Crystal record: InSbSTe2 (R3m)

The starting structure is that of Sb2Te3 (R-3m), with 1/2 of the Sb replaced by In and 1/3 of the Te replaced by S in one ordered arrangement.

How was it computed?
PBE+D3(BJ): plane-wave DFT (VASP), gave the structure
HSE06@PBE: hybrid DFT (GPAW), at the PBE+D3(BJ) geometry
PET-OMat-S+D3(BJ): machine-learned potential, relaxed for itself

Computing times, on virtual CPUs of a shared server
Method | k-points | One run
PBE+D3(BJ) (VASP) | 6×6×6 | not given
r2SCAN+D3(BJ) (GPAW) | 6×6×6 | 18 min on 2 CPUs
HSE06@PBE (GPAW) | 4×4×4 | 10 min on 2 CPUs
PET-OMat-S+D3(BJ) | n/a | under 1 s on 1 CPU
One run is the wall time to compute the 5-atom cell from scratch, at fixed geometry with those k-points, plus any analysis of its bands, orbitals and charges, which differs between methods.

Spin-orbit coupling is left out of the properties listed below, though the crystal holds Te. The formation energy's elemental references include the S8 molecule.

Where are the atoms?
The crystal is trigonal (R3m). Its primitive cell in JSON:
{"lattice_angstrom": [[2.0924, 3.6241, 0.0], [-2.0924, 3.6241, 0.0], [0.0, -2.4161, 9.3083]], "species": ["S", "In", "Sb", "Te", "Te"], "fractional": [[0.7845, 0.7845, 0.3535], [0.5976, 0.5976, 0.7928], [0.4062, 0.4062, 0.2185], [0.2099, 0.2099, 0.6297], [0.0018, 0.0018, 0.0055]]}

In has 6 Te at 2.85 to 3.12 Å; Sb has 3 S at 2.72 and 3 Te at 3.12 Å.

What is known of its stability?
At 0 K, PBE+D3(BJ) finds it unstable against strain.

What does the calculation predict?
Method | Band gap (eV) | Formation energy (eV/atom) | Volume per atom (Å³) | Highest TO phonon at Γ (cm⁻¹)
PBE+D3(BJ) | 0.12 | −0.213 | 28.23 | 213
HSE06@PBE | 0.46 | n/a | n/a | n/a
PET-OMat-S+D3(BJ) | n/a | −0.228 | 28.37 | 214